Relaxed structures: CaIrNi

One point defect at a time was put into CaIrNi: Ca vacancy; Ir vacancy. The perfect cell has 36 atoms. Its lattice was held, and the atoms relaxed.

CaIrNi (C2/m), relaxed in r2SCAN:
{"group": "C2/m", "cell": {"a": 8.978, "b": 5.189, "c": 5.135, "beta": 124.89}, "sites": [["Ca", "4i", 0.1237, 0.5, 0.3737], ["Ir", "4e", 0.25, 0.25, 0], ["Ni", "2a", 0, 0, 0], ["Ni", "2c", 0, 0, 0.5]]}

CaIrNi (C2/m), relaxed in PBEsol:
{"group": "C2/m", "cell": {"a": 8.922, "b": 5.155, "c": 5.11, "beta": 124.94}, "sites": [["Ca", "4i", 0.1239, 0.5, 0.3739], ["Ir", "4e", 0.25, 0.25, 0], ["Ni", "2a", 0, 0, 0], ["Ni", "2c", 0, 0, 0.5]]}

A neutral Ca vacancy in CaIrNi (C2/m), 36-atom cell, relaxed in r2SCAN:
35
Lattice="-5.1355 0 7.3646 -5.1355 0 -7.3646 2.5677 -7.7829 3.6823" pbc="T T T"
Ni -3.857 -1.319 -5.503
Ir -2.618 -5.195 -3.709
Ir -2.57 -0.018 -3.681
Ca -5.149 -1.28 -2.739
Ni -6.424 -3.853 -1.822
Ni -3.86 -3.892 -1.836
Ni -1.289 -3.869 -1.82
Ca -2.374 -6.486 -1.087
Ca -2.57 -1.304 -0.938
Ca -7.699 -0.989 -0.739
Ir -5.136 -7.773 -0.003
Ir -5.136 -5.199 -0.003
Ir -0.002 -5.17 0.002
Ir -5.135 -2.612 0.04
Ir -5.083 -0.004 -0.022
Ca -7.691 -3.885 0.91
Ca -2.581 -3.909 0.943
Ni -6.514 -6.486 1.758
Ni -3.766 -6.486 1.772
Ni -1.252 -6.486 1.826
Ni 1.256 -6.486 1.816
Ni -1.292 -1.297 1.847
Ni -6.392 -1.369 1.88
Ni -3.856 -1.335 1.86
Ca -0.003 -3.885 2.744
Ca -5.131 -4.2 2.944
Ir 2.517 -7.776 3.656
Ir -2.515 -5.184 3.661
Ir -7.701 -2.617 3.68
Ir -2.567 -2.576 3.722
Ca -0.008 -6.486 4.638
Ca -5.123 -1.303 4.592
Ni -3.824 -3.82 5.562
Ca -2.776 -6.486 6.265
Ir -5.133 -2.571 7.362

A neutral Ca vacancy in CaIrNi (C2/m), 36-atom cell, relaxed in PBEsol:
35
Lattice="-5.1097 0 7.3137 -5.1097 0 -7.3137 2.5549 -7.7332 3.6568" pbc="T T T"
Ni -3.838 -1.305 -5.469
Ir -2.597 -5.162 -3.679
Ca -5.121 -1.272 -2.723
Ni -3.84 -3.865 -1.824
Ni -1.283 -3.851 -1.813
Ni -6.391 -3.831 -1.811
Ca -2.381 -6.444 -1.064
Ca -2.557 -1.293 -0.929
Ca -7.661 -1.008 -0.748
Ir -5.11 -7.724 -0.004
Ir -5.11 -5.164 -0.004
Ir -5.109 -2.593 0.036
Ir -5.066 -0.002 -0.016
Ca -7.654 -3.86 0.905
Ca -2.566 -3.884 0.934
Ni -6.469 -6.444 1.756
Ni -3.759 -6.444 1.769
Ni -1.249 -6.444 1.816
Ni 1.253 -6.444 1.806
Ni -3.836 -1.324 1.846
Ni -1.285 -1.29 1.833
Ni -6.362 -1.348 1.862
Ca -0.002 -3.862 2.727
Ca -5.106 -4.148 2.909
Ir 2.513 -7.726 3.635
Ir -2.511 -5.153 3.641
Ir -7.663 -2.596 3.655
Ir -2.554 -2.562 3.692
Ir -7.666 -0.013 3.653
Ca -0.007 -6.444 4.598
Ca -5.099 -1.295 4.562
Ni -3.807 -3.808 5.518
Ca -2.739 -6.444 6.242
Ir -5.111 -5.142 7.309
Ir -5.108 -2.559 7.312

A neutral Ir vacancy in CaIrNi (C2/m), 36-atom cell, relaxed in r2SCAN:
35
Lattice="-5.1355 0 7.3646 -5.1355 0 -7.3646 2.5677 -7.7829 3.6823" pbc="T T T"
Ni -3.852 -1.297 -5.523
Ir -2.578 -0.034 -3.68
Ir -2.572 -2.606 -3.596
Ca -5.135 -1.273 -2.749
Ni -6.403 -3.891 -1.847
Ni -3.834 -3.793 -1.777
Ni -1.299 -3.795 -1.778
Ca -2.559 -6.456 -0.954
Ca -7.704 -1.321 -0.933
Ca -2.568 -1.265 -0.89
Ir -5.135 -5.189 0
Ir 0 -5.189 0
Ir -5.141 -2.585 0.009
Ca -7.712 -3.922 0.954
Ca -2.557 -3.893 0.951
Ni -6.437 -6.584 1.777
Ni -3.868 -6.486 1.847
Ni -1.267 -6.484 1.847
Ni -6.439 -1.313 1.829
Ni -3.852 -1.297 1.841
Ni -1.264 -1.281 1.853
Ca -5.18 -3.912 2.763
Ca 0.043 -3.884 2.764
Ir -2.579 -7.773 3.698
Ir -2.568 -5.189 3.682
Ir -2.557 -2.604 3.666
Ir -2.562 -0.009 3.674
Ca -5.179 -6.493 4.601
Ca 0.044 -6.465 4.602
Ca -5.135 -1.329 4.572
Ni -3.869 -3.894 5.517
Ca -2.578 -6.484 6.413
Ir -5.125 -2.56 7.363
Ni -3.837 -6.582 9.143
Ir -2.564 -7.771 10.96

A neutral Ir vacancy in CaIrNi (C2/m), 36-atom cell, relaxed in PBEsol:
35
Lattice="-5.1097 0 7.3137 -5.1097 0 -7.3137 2.5549 -7.7332 3.6568" pbc="T T T"
Ni -3.832 -1.289 -5.485
Ir -2.565 -0.032 -3.654
Ir -2.559 -2.591 -3.578
Ca -5.11 -1.267 -2.733
Ni -6.373 -3.866 -1.833
Ni -3.814 -3.775 -1.771
Ni -1.293 -3.776 -1.771
Ca -2.547 -6.414 -0.947
Ca -7.665 -1.31 -0.924
Ca -2.555 -1.26 -0.886
Ir -5.11 -5.155 0
Ir 0 -5.155 0
Ir -5.115 -2.57 0.008
Ca -7.672 -3.897 0.947
Ca -2.545 -3.868 0.942
Ni -6.405 -6.536 1.771
Ni -3.847 -6.445 1.833
Ni -1.263 -6.443 1.833
Ni -6.406 -1.305 1.819
Ni -3.832 -1.289 1.828
Ni -1.259 -1.272 1.838
Ca -5.151 -3.885 2.747
Ca 0.041 -3.86 2.745
Ir -2.545 -2.586 3.642
Ir -2.55 -0.008 3.649
Ir -2.565 -7.725 3.672
Ir -2.555 -5.155 3.657
Ca -5.109 -1.317 4.543
Ca -5.151 -6.45 4.569
Ca 0.042 -6.426 4.567
Ni -3.847 -3.867 5.481
Ca -2.565 -6.443 6.371
Ir -5.1 -2.546 7.311
Ni -3.817 -6.535 9.085
Ir -2.551 -7.72 10.891
